Relaxed structures: ScB7N8

A uniaxial stress strained ScB7N8 along [010]. Positive strain is tensile. Indices refer to the conventional cell of the ordered crystal (Cm). The atoms and the rest of the lattice relaxed, so that the only stress is the imposed one.

ScB7N8 (Cm), +1% uniaxial strain along [010], relaxed in PBE+D3(BJ) (VASP):
{"group": "Cm", "cell": {"a": 14.636, "b": 2.595, "c": 8.641, "beta": 112.59}, "sites": [["B", "2a", 0.0863, 0.5, 0.7375], ["B", "2a", 0.1117, 0, 0.0108], ["B", "2a", 0.1276, 0.5, 0.2697], ["B", "2a", 0.1364, 0, 0.5259], ["B", "2a", 0.368, 0, 0.251], ["B", "2a", 0.4022, 0, 0.7298], ["B", "2a", 0.4402, 0.5, 0.5201], ["N", "2a", 0.1065, 0.5, 0.9246], ["N", "2a", 0.1224, 0, 0.1853], ["N", "2a", 0.1314, 0, 0.6927], ["N", "2a", 0.1366, 0.5, 0.444], ["N", "2a", 0.3233, 0, 0.0771], ["N", "2a", 0.3739, 0.5, 0.7685], ["N", "2a", 0.3927, 0.5, 0.3458], ["N", "2a", 0.4661, 0, 0.6182], ["Sc", "2a", 0.2747, 0.5, 0.8991]]}

ScB7N8 (Cm), +2% uniaxial strain along [010], relaxed in PBE+D3(BJ) (VASP):
{"group": "Cm", "cell": {"a": 14.609, "b": 2.621, "c": 8.626, "beta": 112.62}, "sites": [["B", "2a", 0.0861, 0.5, 0.7374], ["B", "2a", 0.1119, 0, 0.0109], ["B", "2a", 0.1277, 0.5, 0.2696], ["B", "2a", 0.1364, 0, 0.5257], ["B", "2a", 0.3681, 0, 0.251], ["B", "2a", 0.4019, 0, 0.7296], ["B", "2a", 0.4401, 0.5, 0.5203], ["N", "2a", 0.1069, 0.5, 0.9251], ["N", "2a", 0.1225, 0, 0.1857], ["N", "2a", 0.1312, 0, 0.6926], ["N", "2a", 0.1366, 0.5, 0.4442], ["N", "2a", 0.3236, 0, 0.0768], ["N", "2a", 0.3739, 0.5, 0.768], ["N", "2a", 0.3926, 0.5, 0.3456], ["N", "2a", 0.4659, 0, 0.6181], ["Sc", "2a", 0.2748, 0.5, 0.8994]]}

ScB7N8 (Cm), +3% uniaxial strain along [010], relaxed in PBE+D3(BJ) (VASP):
{"group": "Cm", "cell": {"a": 14.586, "b": 2.646, "c": 8.613, "beta": 112.68}, "sites": [["B", "2a", 0.0858, 0.5, 0.7374], ["B", "2a", 0.1121, 0, 0.0111], ["B", "2a", 0.1276, 0.5, 0.2696], ["B", "2a", 0.1361, 0, 0.5255], ["B", "2a", 0.3685, 0, 0.251], ["B", "2a", 0.4016, 0, 0.7295], ["B", "2a", 0.4401, 0.5, 0.5204], ["N", "2a", 0.1072, 0.5, 0.9257], ["N", "2a", 0.1226, 0, 0.186], ["N", "2a", 0.1309, 0, 0.6925], ["N", "2a", 0.1364, 0.5, 0.4444], ["N", "2a", 0.324, 0, 0.0764], ["N", "2a", 0.3738, 0.5, 0.7675], ["N", "2a", 0.3928, 0.5, 0.3453], ["N", "2a", 0.4657, 0, 0.618], ["Sc", "2a", 0.2748, 0.5, 0.8996]]}

ScB7N8 (Cm), +3% uniaxial strain along [010], other dimensions held, relaxed in PBE+D3(BJ) (VASP):
{"group": "Cm", "cell": {"a": 14.66, "b": 2.646, "c": 8.657, "beta": 112.55}, "sites": [["B", "2a", 0.0862, 0.5, 0.737], ["B", "2a", 0.1123, 0, 0.0106], ["B", "2a", 0.1271, 0.5, 0.2686], ["B", "2a", 0.1355, 0, 0.5242], ["B", "2a", 0.3688, 0, 0.252], ["B", "2a", 0.4016, 0, 0.73], ["B", "2a", 0.4401, 0.5, 0.5208], ["N", "2a", 0.1077, 0.5, 0.9251], ["N", "2a", 0.1222, 0, 0.1849], ["N", "2a", 0.1305, 0, 0.6912], ["N", "2a", 0.1356, 0.5, 0.4428], ["N", "2a", 0.3243, 0, 0.078], ["N", "2a", 0.374, 0.5, 0.7683], ["N", "2a", 0.3931, 0.5, 0.3463], ["N", "2a", 0.4655, 0, 0.6184], ["Sc", "2a", 0.2755, 0.5, 0.9017]]}
